Relaxed structures: PbZnS2

In PbZnS2, every Pb atom was replaced by Cd or Sn. Each began in the structure of PbZnS2, and the atoms and the lattice relaxed within its symmetry.

CdZnS2 (P-6m2), unstable to distortion according to a learned potential, relaxed in rev-vdW-DF2 (VASP):
{"group": "P-6m2", "cell": {"a": 4.038, "c": 14.638}, "sites": [["Cd", "2i", "2/3", "1/3", 0.3892], ["S", "2h", "1/3", "2/3", 0.3497], ["S", "2i", "2/3", "1/3", 0.1393], ["Zn", "2g", 0, 0, 0.1402]]}

SnZnS2 (P-6m2), held on the lattice of PbZnS2, relaxed in rev-vdW-DF2 (VASP):
{"group": "P-6m2", "cell": {"a": 3.886, "c": 17.323}, "sites": [["S", "2h", "1/3", "2/3", 0.2973], ["S", "2i", "2/3", "1/3", 0.1166], ["Sn", "2i", "2/3", "1/3", 0.3784], ["Zn", "2g", 0, 0, 0.1197]]}
